TiMo3N4 (P-3m1)

The starting structure is that of MoN (P6_3/mmc), with 1/4 of the Mo replaced by Ti in one ordered arrangement.

Method
Structure relaxed by LDA in the program VASP. Relaxed separately: the machine-learned potential PET-OMAD-S.

Computing times, on virtual CPUs of a shared server
Method | k-points | One run
LDA (VASP) | 14×14×3 | not given
r2SCAN (GPAW) | 14×14×3 | 3.5 min on 8 CPUs
PET-OMAD-S | n/a | under 1 s on 1 CPU
One run is the wall time to compute the 8-atom cell from scratch, at fixed geometry with those k-points, plus any analysis of its bands, orbitals and charges, which differs between methods.

The density of states is a broadened average over interpolated bands, and can be 20% or more from the value at the Fermi level itself.

Structure
The crystal is trigonal (P-3m1). Its primitive cell in POSCAR format:
TiMo3N4
1.0
2.82 0 0
-1.41 2.4422 0
0 0 11.1294
N Ti Mo
4 1 3
Direct
0.3333 0.6667 0.375
0.6667 0.3333 0.625
0.6667 0.3333 0.8694
0.3333 0.6667 0.1306
0 0 0.5
0 0 0.2531
0 0 0.7469
0 0 0

Properties
Formation energy (eV/atom): LDA gives −1.142, PET-OMAD-S gives −0.919
Bulk modulus (GPa): LDA gives 374, PET-OMAD-S gives 324
Density of states within 0.4 eV of E_F (states/eV per atom): LDA gives 0.39
Shear modulus (GPa): LDA gives 231, PET-OMAD-S gives 195

Stability
At 0 K, PET-OMAD-S finds no imaginary vibration in a supercell of 32 atoms.